Relaxed structures: AgInSe2

Films of AgInSe2 with (11-20) faces were cut to different thicknesses. Each has the bulk's composition, and bare surfaces. Indices refer to the conventional cell of the ordered crystal (P3m1). The in-plane lattice was held at the bulk's, and all atoms relaxed.

The (11-20) surface of AgInSe2 (P3m1), 4.3 Å film, relaxed in PBEsol (VASP):
8
Lattice="6.9269 0 0 0 7.4273 0 0 0 15.1441" pbc="T T F"
Se 4.303 6.146 6.007
Se 1.059 3.682 6.753
In 6.532 5.753 7.086
Ag 3.681 4.225 7.499
Ag 3.681 0.511 7.645
In 6.532 2.039 8.058
Se 1.059 7.395 8.391
Se 4.303 2.433 9.137

The (11-20) surface of AgInSe2 (P3m1), 6.4 Å film, relaxed in PBEsol (VASP):
12
Lattice="6.9269 0 0 0 7.4273 0 0 0 17.2882" pbc="T T F"
Se 4.29 6.538 6.132
Se 1.041 3.649 6.574
In 6.484 5.685 6.909
Ag 3.594 4.338 7.204
Se 4.318 2.34 8.644
In 6.89 2.391 8.644
Ag 3.771 7.007 8.644
Se 0.926 7.261 8.644
Ag 3.594 4.338 10.084
In 6.484 5.685 10.38
Se 1.041 3.649 10.714
Se 4.29 6.538 11.156

The (11-20) surface of AgInSe2 (P3m1), 8.6 Å film, relaxed in PBEsol (VASP):
16
Lattice="6.9269 0 0 0 7.4273 0 0 0 19.4323" pbc="T T F"
Se 4.271 6.456 5.95
Se 1.07 3.758 6.76
In 6.369 5.717 7.045
Ag 3.642 4.426 7.366
Ag 3.733 7.16 8.397
In 6.847 2.389 8.638
Se 0.935 7.318 8.589
Se 4.28 2.389 8.728
Se 4.28 6.102 10.704
Se 0.935 3.604 10.843
In 6.847 6.103 10.794
Ag 3.733 3.447 11.035
Ag 3.642 0.712 12.066
In 6.369 2.003 12.388
Se 1.07 0.044 12.672
Se 4.271 2.742 13.482
